Relaxed structures: InAlN2

The amount of S in InAlN2 was varied, by putting it in place of one N atom (next to 4 In) in cells of 32 and 8 atoms. In each cell the atoms and the lattice relaxed.

S substituting for N (next to 4 In) in InAlN2 (P3m1), 6.25% S, relaxed in r2SCAN (VASP):
{"group": "P3m1", "cell": {"a": 6.68, "c": 11.109}, "sites": [["Al", "1a", 0, 0, 0.9772], ["Al", "1c", "2/3", "1/3", 0.7583], ["Al", "3d", 0.1717, 0.3434, 0.7643], ["Al", "3d", 0.5021, 0.0042, 0.9804], ["In", "1a", 0, 0, 0.5601], ["In", "1c", "2/3", "1/3", 0.2338], ["In", "3d", 0.181, 0.362, 0.2227], ["In", "3d", 0.5002, 0.0004, 0.5092], ["N", "1a", 0, 0, 0.8063], ["N", "1c", "2/3", "1/3", 0.0318], ["N", "1c", "2/3", "1/3", 0.5894], ["N", "3d", 0.1656, 0.3311, 0.0253], ["N", "3d", 0.1746, 0.3492, 0.596], ["N", "3d", 0.501, 0.002, 0.3137], ["N", "3d", 0.501, 0.002, 0.8119], ["S", "1a", 0, 0, 0.332]]}

S substituting for N (next to 4 In) in InAlN2 (P3m1), 6.25% S, relaxed in PBEsol (Quantum ESPRESSO):
{"group": "P3m1", "cell": {"a": 6.671, "c": 11.069}, "sites": [["Al", "1a", 0, 0, 0.9783], ["Al", "1c", "2/3", "1/3", 0.758], ["Al", "3d", 0.1718, 0.3436, 0.7645], ["Al", "3d", 0.5022, 0.0044, 0.9817], ["In", "1a", 0, 0, 0.5606], ["In", "1c", "2/3", "1/3", 0.2338], ["In", "3d", 0.1803, 0.3607, 0.2231], ["In", "3d", 0.5001, 0.0002, 0.5082], ["N", "1a", 0, 0, 0.806], ["N", "1c", "2/3", "1/3", 0.0329], ["N", "1c", "2/3", "1/3", 0.5876], ["N", "3d", 0.1657, 0.3314, 0.0263], ["N", "3d", 0.1748, 0.3497, 0.5948], ["N", "3d", 0.5008, 0.0016, 0.3128], ["N", "3d", 0.5012, 0.0024, 0.8118], ["S", "1a", 0, 0, 0.3333]]}

S substituting for N (next to 4 In) in InAlN2 (P3m1), 25% S, spin-polarized, relaxed in r2SCAN (VASP):
8
Lattice="1.6743 -2.9 0 -3.3487 0 0 0 0 -12.0591" pbc="T T T"
Al 0 -1.933 -11.649
N 0 -1.933 -9.759
Al 0 0 -9.27
N 0 0 -7.385
In 0 -1.933 -6.581
S 0 -1.933 -4.063
In 0 0 -2.373
N 0 0 -0.049

S substituting for N (next to 4 In) in InAlN2 (P3m1), 25% S, spin-polarized, relaxed in PBEsol (Quantum ESPRESSO) (doubtful):
8
Lattice="1.6725 -2.8968 0 -3.3449 0 0 0 0 -12.0515" pbc="T T T"
Al 0 -1.931 -11.648
N 0 -1.931 -9.755
Al 0 0 -9.273
N 0 0 -7.38
In 0 -1.931 -6.582
S 0 -1.931 -4.029
In 0 0 -2.364
N 0 0 -0.067
